Computed properties of SnZn3S4 (Pm)

This crystal was modelled from SnGe3Se4 (Pm; itself made from GeSe by substitution) by replacing Se by S, then replacing Ge by Zn.

We optimised the atoms and lattice with plane-wave rev-vdW-DF2 in VASP, keeping the symmetry. We then ran the hybrid PBE0@PBE (GPAW) on the result.

Computing times, on virtual CPUs of a shared server
Method | k-points | One run
rev-vdW-DF2 (VASP) | 8×10×3 | not given
PBE0@PBE (GPAW) | 5×5×2 | 4.3 min on 4 CPUs
One run is the wall time to compute the 8-atom cell from scratch, at fixed geometry with those k-points, plus any analysis of its bands, orbitals and charges, which differs between methods.

An atom moved by 1.6 Å as the cell relaxed, so its bonds may not be those that it was built with. The cell's proportions changed by 45% as it relaxed. The PBE0@PBE k-mesh misses a band edge, which was reached by a step of 0.36 eV along the rev-vdW-DF2 bands. The formation energy's elemental references include the S8 molecule. In rev-vdW-DF2, the valence edge lies off the points of symmetry and was only roughly located, which at times puts the hole mass 10% or more off.

{"space_group": "Pm (No. 6)", "abc_angstrom": [5.286, 3.823, 9.774], "angles": [90, 102.38, 90], "sites": [["Zn", "1b", 0.5962, 0.5, 0.7775], ["Zn", "1a", 0.1025, 0, 0.6506], ["Zn", "1b", 0.9298, 0.5, 0.3756], ["S", "1b", 0.6188, 0.5, 0.1734], ["S", "1a", 0.4338, 0, 0.8488], ["S", "1a", 0.1965, 0, 0.4145], ["S", "1b", 0.8448, 0.5, 0.6175], ["Sn", "1a", 0.2777, 0, 0.142]]}

Property | rev-vdW-DF2 | PBE0@PBE
Band gap (eV) | 1.60 | 3.01
Formation energy (eV/atom) | −0.648 | n/a
Volume per atom (Å³) | 24.11 | n/a
Harmonic-mean electron mass (m_e) | 0.510 | n/a
Harmonic-mean hole mass (m_e) | 1.42 | n/a

In rev-vdW-DF2 the gap is indirect; the valence edge is mainly S p. Local-orbital LDA in the program SIESTA disagrees on the volume per atom, giving 21.23 Å³.